AgGaB4C4 (P2/m)

This crystal was built from AgInB4C4 (P2/m; itself made from MgB2C2 by substitution) by replacing In by Ga.

How was it computed?
We optimised the atoms and lattice with plane-wave PBE in VASP, keeping the symmetry. For comparison we relaxed it with the machine-learned potential PET-MAD-S 1.6.

Computing times, on virtual CPUs of a shared server
Method | k-points | One run
PBE (VASP) | 7×12×4 | 3.6 min on 2 CPUs
PET-MAD-S 1.6 | n/a | under 1 s on 1 CPU
One run is the wall time to compute the 10-atom cell from scratch, at fixed geometry with those k-points, plus any analysis of its bands, orbitals and charges, which differs between methods.

A machine-learned potential finds that this structure, once disturbed, distorts and gains at least 35 meV per atom. The formation energy's elemental references include diamond-cubic C.

Where are the atoms?
The crystal is monoclinic (P2/m). Its primitive cell in POSCAR format:
AgGaB4C4
1.0
4.7072 0 0.4528
0 2.7776 0
0.7645 0 8.1789
B C Ag Ga
4 4 1 1
Direct
0.0488 0.5 0.7645
0.9512 0.5 0.2355
0.4571 0 0.2201
0.5429 0 0.7799
0.6199 0.5 0.2249
0.3801 0.5 0.7751
0.8767 0 0.7804
0.1233 0 0.2196
0.5 0.5 0.5
0 0 0

What does the calculation predict?
Formation energy (eV/atom): PBE gives 0.186, PET-MAD-S 1.6 gives 0.131
Volume per atom (Å³): PBE gives 10.60, PET-MAD-S 1.6 gives 10.24
Bulk modulus (GPa): PET-MAD-S 1.6 gives 120

It has no band gap in PBE.

What is known of its stability?
At 0 K, PET-MAD-S 1.6 finds a vibration that is very soft or unstable. In PBE it is unstable against its elements.